Relaxed structures: InAl2N3

Hydrostatic pressure was applied to InAl2N3. The atoms and the lattice relaxed at each pressure.

InAl2N3 (P-3m1), relaxed in rev-vdW-DF2 (VASP):
{"group": "P-3m1", "cell": {"a": 3.015, "c": 7.493}, "sites": [["Al", "2d", "1/3", "2/3", 0.8445], ["In", "1b", 0, 0, 0.5], ["N", "1a", 0, 0, 0], ["N", "2d", "1/3", "2/3", 0.303]]}

InAl2N3 (P-3m1), at 9 GPa, relaxed in r2SCAN (VASP):
{"group": "P-3m1", "cell": {"a": 2.966, "c": 7.372}, "sites": [["Al", "2d", "1/3", "2/3", 0.8449], ["In", "1b", 0, 0, 0.5], ["N", "1a", 0, 0, 0], ["N", "2d", "1/3", "2/3", 0.3033]]}

InAl2N3 (P-3m1), at 9 GPa, relaxed in PBEsol (Quantum ESPRESSO):
{"group": "P-3m1", "cell": {"a": 2.966, "c": 7.363}, "sites": [["Al", "2d", "1/3", "2/3", 0.8444], ["In", "1b", 0, 0, 0.5], ["N", "1a", 0, 0, 0], ["N", "2d", "1/3", "2/3", 0.3042]]}

InAl2N3 (P-3m1), at 12 GPa, relaxed in r2SCAN (VASP):
{"group": "P-3m1", "cell": {"a": 2.955, "c": 7.346}, "sites": [["Al", "2d", "1/3", "2/3", 0.845], ["In", "1b", 0, 0, 0.5], ["N", "1a", 0, 0, 0], ["N", "2d", "1/3", "2/3", 0.3032]]}

InAl2N3 (P-3m1), at 12 GPa, relaxed in PBEsol (Quantum ESPRESSO):
{"group": "P-3m1", "cell": {"a": 2.955, "c": 7.337}, "sites": [["Al", "2d", "1/3", "2/3", 0.8445], ["In", "1b", 0, 0, 0.5], ["N", "1a", 0, 0, 0], ["N", "2d", "1/3", "2/3", 0.3041]]}

InAl2N3 (P-3m1), at 12 GPa, relaxed in rev-vdW-DF2 (VASP):
{"group": "P-3m1", "cell": {"a": 2.965, "c": 7.376}, "sites": [["Al", "2d", "1/3", "2/3", 0.8449], ["In", "1b", 0, 0, 0.5], ["N", "1a", 0, 0, 0], ["N", "2d", "1/3", "2/3", 0.3025]]}
